Relaxed structures from a DFT study of Hf on In's site in InSb (F-43m)

They can include metastable forms and reference structures, such as a clean host or a free molecule. Learned potentials proposed many of the starting structures, and made any amorphous part.

A periodic cell (HfIn26Sb27, charge +1), relaxed in DD-RSH-CAM:
54
Lattice="9.7811 0 -9.7811 0 9.7811 -9.7811 9.7811 9.7811 0" pbc="T T T"
Sb 11.355 11.383 -17.993
Sb 14.661 14.661 -17.922
Sb 17.892 17.912 -17.889
In 13.049 9.798 -16.293
Sb 11.419 8.166 -14.664
Sb 8.159 11.415 -14.652
Sb 14.673 11.448 -14.673
Sb 11.426 14.659 -14.688
Sb 17.923 14.665 -14.658
Sb 14.671 17.932 -14.671
In 16.294 9.793 -13.051
In 6.524 6.531 -13.034
In 9.782 9.775 -13.029
In 13.03 13.041 -13.025
Sb 11.412 4.909 -11.412
Sb 8.152 8.151 -11.408
Sb 14.667 8.164 -11.416
Sb 4.911 11.417 -11.403
Sb 11.408 11.408 -11.409
Sb 17.972 11.402 -11.363
Sb 8.163 14.67 -11.404
Sb 14.68 14.665 -11.417
Sb 11.459 17.912 -11.446
In 9.779 6.528 -9.78
In 6.531 9.777 -9.778
In 13.03 9.775 -9.783
In 9.782 13.03 -9.78
Hf 9.768 19.452 -9.794
In 6.508 3.276 -9.747
In 3.295 6.502 -9.746
Sb 11.408 8.15 -8.154
Sb 8.155 11.407 -8.153
Sb 14.648 11.413 -8.157
Sb 11.4 14.669 -8.157
Sb 8.149 4.907 -8.149
Sb 4.9 8.165 -8.14
In 6.493 0.055 -6.492
In 3.257 3.276 -6.519
In 9.755 3.27 -6.516
In 0.026 6.502 -6.483
In 6.516 6.525 -6.508
In 13.041 6.533 -6.526
In 9.779 9.773 -6.529
In 6.539 13.043 -6.534
Sb 4.89 4.889 -4.89
Sb 8.15 8.16 -4.891
Sb 11.4 11.413 -4.909
In 3.29 0.056 -3.287
In 0.029 3.275 -3.266
In 6.525 3.277 -3.257
In 3.27 6.526 -3.266
In 9.77 6.497 -3.292
In 3.266 3.273 -0.027
In 6.491 6.5 -0.024

A periodic cell (HfIn26Sb27, net moment 1 μB), relaxed in DD-RSH-CAM:
54
Lattice="9.7811 0 -9.7811 0 9.7811 -9.7811 9.7811 9.7811 0" pbc="T T T"
Sb 11.384 11.398 -17.96
Sb 17.953 17.909 -17.965
Sb 14.649 14.666 -17.937
In 13.065 9.817 -16.303
In 16.321 19.542 -16.33
Sb 11.429 8.175 -14.68
Sb 8.148 11.412 -14.691
Sb 14.68 11.458 -14.679
Sb 11.424 14.679 -14.687
Sb 17.935 14.689 -14.677
Sb 14.676 17.961 -14.681
In 6.523 6.547 -13.055
In 9.788 9.799 -13.056
In 16.3 9.817 -13.056
In 13.044 13.064 -13.032
In 13.029 19.541 -13.031
Sb 11.425 4.918 -11.418
Sb 8.159 8.169 -11.426
Sb 14.683 8.174 -11.417
Sb 4.894 11.415 -11.436
Sb 11.419 11.419 -11.419
Sb 17.969 11.42 -11.414
Sb 8.149 14.671 -11.42
Sb 14.703 14.674 -11.418
Sb 11.407 17.907 -11.388
In 6.534 3.268 -9.772
In 3.294 6.51 -9.777
In 9.79 6.548 -9.79
In 6.524 9.795 -9.796
In 13.053 9.799 -9.783
In 9.785 13.046 -9.792
Hf 9.777 19.534 -9.799
Sb 8.16 4.915 -8.159
Sb 4.903 8.169 -8.154
Sb 11.42 8.167 -8.155
Sb 8.156 11.416 -8.161
Sb 11.419 14.671 -8.163
Sb 14.682 11.421 -8.149
In 3.267 3.271 -6.522
In 9.774 3.279 -6.52
In 0.031 6.522 -6.515
In 6.531 6.542 -6.52
In 13.053 6.542 -6.522
In 9.79 9.796 -6.524
In 6.538 13.065 -6.541
Sb 4.896 4.904 -4.9
Sb 8.158 8.172 -4.892
Sb 11.425 11.415 -4.892
In 0.031 3.293 -3.283
In 6.526 3.267 -3.28
In 3.279 6.547 -3.269
In 9.778 6.512 -3.277
In 3.262 3.257 -0.024
In 6.503 6.506 -0.007

A periodic cell (HfIn26Sb27, charge -1, net moment 2 μB), relaxed in DD-RSH-CAM:
54
Lattice="9.7811 0 -9.7811 0 9.7811 -9.7811 9.7811 9.7811 0" pbc="T T T"
In 13.051 13.045 -19.552
Sb 17.961 17.914 -17.956
Sb 11.419 11.425 -17.928
Sb 14.674 14.676 -17.931
In 9.802 13.049 -16.292
In 13.062 16.315 -16.29
In 16.323 19.521 -16.325
Sb 11.414 8.152 -14.679
Sb 8.146 11.409 -14.687
Sb 14.675 11.42 -14.668
Sb 11.425 14.679 -14.672
Sb 17.928 14.674 -14.672
Sb 14.662 17.976 -14.657
In 9.779 3.27 -13.051
In 16.29 16.311 -13.054
In 13.047 6.534 -13.037
In 9.78 9.786 -13.049
In 6.519 13.028 -13.047
In 13.048 13.05 -13.035
In 9.817 16.303 -13.025
In 12.992 19.525 -12.996
Sb 11.419 4.894 -11.414
Sb 8.152 8.148 -11.413
Sb 14.685 8.156 -11.409
Sb 4.879 11.407 -11.418
Sb 11.41 11.411 -11.409
Sb 17.951 11.415 -11.419
Sb 8.149 14.664 -11.424
Sb 14.674 14.682 -11.406
Sb 11.326 17.971 -11.342
In 9.78 6.512 -9.775
In 6.505 9.773 -9.785
In 13.049 9.785 -9.775
In 9.774 13.045 -9.776
In 16.305 13.033 -9.81
In 6.533 16.291 -9.775
In 13.006 16.31 -9.82
Hf 9.755 0.034 -9.743
Sb 4.874 8.136 -8.159
Sb 8.149 11.396 -8.154
Sb 8.144 4.88 -8.149
Sb 11.412 8.15 -8.149
Sb 14.688 11.41 -8.149
Sb 11.417 14.664 -8.15
In 6.52 6.522 -6.529
In 3.272 9.795 -6.522
In 9.783 9.779 -6.504
In 6.526 13.039 -6.526
In 13.05 13.033 -6.523
In 9.777 16.29 -6.523
Sb 4.89 4.892 -4.89
Sb 8.153 8.136 -4.885
Sb 11.419 11.412 -4.885
In 6.532 9.794 -3.268

A periodic cell (HfIn26Sb27, charge -3, net moment 2 μB), relaxed in DD-RSH-CAM:
54
Lattice="9.7811 0 -9.7811 0 9.7811 -9.7811 9.7811 9.7811 0" pbc="T T T"
In 13.124 13.124 -19.522
Sb 18.286 17.834 -18.298
Sb 14.692 14.781 -17.867
Sb 11.502 11.545 -17.83
In 16.551 19.218 -16.568
In 16.292 13.055 -16.306
In 9.831 13.143 -16.209
In 13.177 16.478 -16.164
Sb 8.118 11.358 -14.826
Sb 11.379 8.121 -14.706
Sb 14.665 11.413 -14.676
Sb 17.875 14.752 -14.685
Sb 11.487 14.788 -14.631
Sb 14.703 18.311 -14.636
In 9.749 9.817 -13.097
In 6.438 12.854 -13.113
In 19.51 13.11 -13.081
In 16.196 16.439 -13.147
In 13.039 6.536 -13.042
In 16.307 9.804 -13.037
In 13.046 13.056 -13.038
In 9.735 16.244 -12.98
In 12.734 19.218 -12.828
Sb 4.716 11.337 -11.461
Sb 8.058 14.515 -11.491
Sb 14.675 14.746 -11.454
Sb 11.41 4.911 -11.402
Sb 14.696 8.147 -11.4
Sb 8.134 8.171 -11.432
Sb 11.417 11.389 -11.424
Sb 17.927 11.454 -11.429
Sb 11.032 17.835 -11.062
In 9.795 6.58 -9.768
In 6.457 9.813 -9.823
In 9.769 13.03 -9.789
In 16.274 13.09 -9.827
In 6.577 16.25 -9.81
In 12.962 16.235 -9.787
Hf 9.834 0.269 -9.723
In 13.094 9.825 -9.748
Sb 8.163 4.911 -8.153
Sb 4.855 8.119 -8.186
Sb 8.125 11.387 -8.152
Sb 11.445 8.185 -8.113
Sb 14.824 11.363 -8.118
Sb 11.479 14.52 -8.093
In 9.791 16.228 -6.599
In 6.519 6.533 -6.527
In 3.265 9.757 -6.517
In 9.803 9.828 -6.474
In 13.107 12.878 -6.469
Sb 4.887 4.872 -4.894
Sb 8.159 8.145 -4.869
Sb 11.43 11.385 -4.76

A periodic cell (HfIn26Sb27, charge -2, net moment 1 μB), relaxed in DD-RSH-CAM:
54
Lattice="9.7811 0 -9.7811 0 9.7811 -9.7811 9.7811 9.7811 0" pbc="T T T"
Sb 18.278 17.802 -18.29
Sb 11.473 11.509 -17.876
Sb 14.664 14.75 -17.889
In 16.546 19.243 -16.576
In 16.308 13.072 -16.322
In 9.805 13.119 -16.235
In 13.161 16.465 -16.201
Sb 8.116 11.356 -14.823
Sb 11.408 8.158 -14.694
Sb 14.675 11.446 -14.684
Sb 11.48 14.767 -14.676
Sb 17.887 14.759 -14.693
Sb 14.701 18.271 -14.668
In 9.774 3.349 -13.102
In 9.76 9.835 -13.091
In 16.299 9.811 -13.056
In 6.452 12.881 -13.122
In 16.221 16.45 -13.147
In 13.054 6.551 -13.038
In 13.046 13.076 -13.047
In 9.745 16.24 -13.016
In 12.765 19.227 -12.841
Sb 4.747 11.335 -11.481
Sb 17.908 11.498 -11.461
Sb 8.071 14.539 -11.497
Sb 14.689 14.754 -11.47
Sb 11.416 4.925 -11.402
Sb 8.146 8.186 -11.438
Sb 14.703 8.167 -11.4
Sb 11.425 11.416 -11.43
Sb 11.07 17.803 -11.075
Hf 9.801 0.239 -9.776
In 6.489 3.339 -9.8
In 9.801 6.596 -9.774
In 6.482 9.828 -9.826
In 13.09 9.842 -9.76
In 3.335 13.093 -9.787
In 9.783 13.055 -9.795
In 6.551 16.238 -9.822
In 13.02 16.246 -9.756
Sb 8.174 4.929 -8.156
Sb 4.882 8.152 -8.174
Sb 8.143 11.411 -8.162
Sb 11.446 8.204 -8.126
Sb 14.816 11.379 -8.127
Sb 11.489 14.548 -8.095
In 9.835 16.252 -6.565
In 6.533 6.551 -6.518
In 3.284 9.791 -6.516
In 9.807 9.843 -6.486
In 13.116 12.902 -6.465
Sb 4.895 4.891 -4.894
Sb 8.172 8.165 -4.871
Sb 11.444 11.385 -4.77
